Relaxed structures: AgInSe2

In AgInSe2, one Ag atom in 7 was replaced by Al, V or Ge. All runs used one cell of 28 atoms, in which the atoms and the lattice relaxed.

Al substituting for Ag in AgInSe2 (R-3m), 1 in 7, relaxed in r2SCAN:
{"group": "R-3", "cell": {"a": 10.546, "c": 19.551}, "sites": [["Ag", "18f", 0.0446, 0.8098, 0.6657], ["Al", "3a", 0, 0, 0], ["In", "3b", 0, 0, 0.5], ["In", "18f", 0.0535, 0.8164, 0.1644], ["Se", "6c", 0, 0, 0.2486], ["Se", "18f", 0.0489, 0.8215, 0.9213], ["Se", "18f", 0.0506, 0.81, 0.4198]]}

Al substituting for Ag in AgInSe2 (R-3m), 1 in 7, relaxed in PBEsol:
{"group": "R-3", "cell": {"a": 10.451, "c": 19.245}, "sites": [["Ag", "18f", 0.0459, 0.2368, 0.6657], ["Al", "3a", 0, 0, 0], ["In", "3b", 0, 0, 0.5], ["In", "18f", 0.0531, 0.2374, 0.1653], ["Se", "6c", 0, 0, 0.2517], ["Se", "18f", 0.0493, 0.2291, 0.9223], ["Se", "18f", 0.0499, 0.24, 0.4172]]}

Al substituting for Ag in AgInSe2 (R-3m), 1 in 7, relaxed in r2SCAN+D3(BJ)-ATM:
{"group": "R-3", "cell": {"a": 10.498, "c": 19.443}, "sites": [["Ag", "18f", 0.0451, 0.2354, 0.6657], ["Al", "3a", 0, 0, 0], ["In", "3b", 0, 0, 0.5], ["In", "18f", 0.0526, 0.2373, 0.165], ["Se", "6c", 0, 0, 0.2491], ["Se", "18f", 0.0486, 0.2276, 0.9211], ["Se", "18f", 0.0505, 0.2405, 0.4194]]}

V substituting for Ag in AgInSe2 (R-3m), 1 in 7, spin-polarized, relaxed in r2SCAN:
{"group": "R-3", "cell": {"a": 10.503, "c": 19.703}, "sites": [["Ag", "18f", 0.0456, 0.8091, 0.666], ["In", "3b", 0, 0, 0.5], ["In", "18f", 0.0516, 0.8148, 0.1654], ["Se", "6c", 0, 0, 0.2483], ["Se", "18f", 0.0501, 0.8096, 0.4201], ["Se", "18f", 0.0502, 0.8206, 0.9181], ["V", "3a", 0, 0, 0]]}

V substituting for Ag in AgInSe2 (R-3m), 1 in 7, spin-polarized, relaxed in PBEsol:
{"group": "R-3", "cell": {"a": 10.432, "c": 19.279}, "sites": [["Ag", "18f", 0.0459, 0.8083, 0.6656], ["In", "3b", 0, 0, 0.5], ["In", "18f", 0.0529, 0.816, 0.1659], ["Se", "6c", 0, 0, 0.2527], ["Se", "18f", 0.0489, 0.8092, 0.4169], ["Se", "18f", 0.0494, 0.8237, 0.9218], ["V", "3a", 0, 0, 0]]}

V substituting for Ag in AgInSe2 (R-3m), 1 in 7, spin-polarized, relaxed in r2SCAN+D3(BJ)-ATM:
{"group": "R-3", "cell": {"a": 10.454, "c": 19.6}, "sites": [["Ag", "18f", 0.046, 0.2369, 0.6659], ["In", "3b", 0, 0, 0.5], ["In", "18f", 0.051, 0.2369, 0.1658], ["Se", "6c", 0, 0, 0.2487], ["Se", "18f", 0.0498, 0.2404, 0.4198], ["Se", "18f", 0.0498, 0.2296, 0.9181], ["V", "3a", 0, 0, 0]]}

V substituting for Ag in AgInSe2 (R-3m), 1 in 7, spin-polarized, relaxed in HSE06:
{"group": "R-3", "cell": {"a": 10.492, "c": 19.82}, "sites": [["Ag", "18f", 0.0446, 0.8091, 0.6661], ["In", "3b", 0, 0, 0.5], ["In", "18f", 0.0522, 0.8157, 0.1646], ["Se", "6c", 0, 0, 0.2461], ["Se", "18f", 0.0507, 0.8098, 0.4217], ["Se", "18f", 0.0512, 0.8204, 0.9172], ["V", "3a", 0, 0, 0]]}

V substituting for Ag in AgInSe2 (R-3m), 1 in 7, spin-polarized, relaxed in HISS:
{"group": "R-3", "cell": {"a": 10.455, "c": 19.853}, "sites": [["Ag", "18f", 0.0439, 0.8092, 0.6661], ["In", "3b", 0, 0, 0.5], ["In", "18f", 0.0524, 0.8159, 0.1645], ["Se", "6c", 0, 0, 0.2447], ["Se", "18f", 0.0503, 0.8094, 0.4228], ["Se", "18f", 0.0514, 0.8195, 0.9159], ["V", "3a", 0, 0, 0]]}

Ge substituting for Ag in AgInSe2 (R-3m), 1 in 7, relaxed in r2SCAN:
{"group": "R-3", "cell": {"a": 10.523, "c": 19.785}, "sites": [["Ag", "18f", 0.0447, 0.8098, 0.6665], ["Ge", "3a", 0, 0, 0], ["In", "3b", 0, 0, 0.5], ["In", "18f", 0.0515, 0.8131, 0.1656], ["Se", "6c", 0, 0, 0.2466], ["Se", "18f", 0.0485, 0.8087, 0.4198], ["Se", "18f", 0.0496, 0.8124, 0.9162]]}

Ge substituting for Ag in AgInSe2 (R-3m), 1 in 7, relaxed in PBEsol:
{"group": "R-3", "cell": {"a": 10.436, "c": 19.399}, "sites": [["Ag", "18f", 0.0455, 0.8093, 0.6664], ["Ge", "3a", 0, 0, 0], ["In", "3b", 0, 0, 0.5], ["In", "18f", 0.052, 0.8136, 0.1658], ["Se", "6c", 0, 0, 0.2499], ["Se", "18f", 0.0483, 0.8088, 0.417], ["Se", "18f", 0.0496, 0.8119, 0.9186]]}

Ge substituting for Ag in AgInSe2 (R-3m), 1 in 7, relaxed in r2SCAN+D3(BJ)-ATM:
{"group": "R-3", "cell": {"a": 10.474, "c": 19.685}, "sites": [["Ag", "18f", 0.0449, 0.2351, 0.6665], ["Ge", "3a", 0, 0, 0], ["In", "3b", 0, 0, 0.5], ["In", "18f", 0.0513, 0.2384, 0.1657], ["Se", "6c", 0, 0, 0.2467], ["Se", "18f", 0.0484, 0.2399, 0.4194], ["Se", "18f", 0.0496, 0.2375, 0.9164]]}

Ge substituting for Ag in AgInSe2 (R-3m), 1 in 7, relaxed in HSE06:
{"group": "R-3", "cell": {"a": 10.505, "c": 19.92}, "sites": [["Ag", "18f", 0.0442, 0.8094, 0.6666], ["Ge", "3a", 0, 0, 0], ["In", "3b", 0, 0, 0.5], ["In", "18f", 0.0517, 0.8135, 0.1653], ["Se", "6c", 0, 0, 0.2448], ["Se", "18f", 0.0488, 0.8084, 0.4213], ["Se", "18f", 0.0503, 0.8131, 0.9153]]}
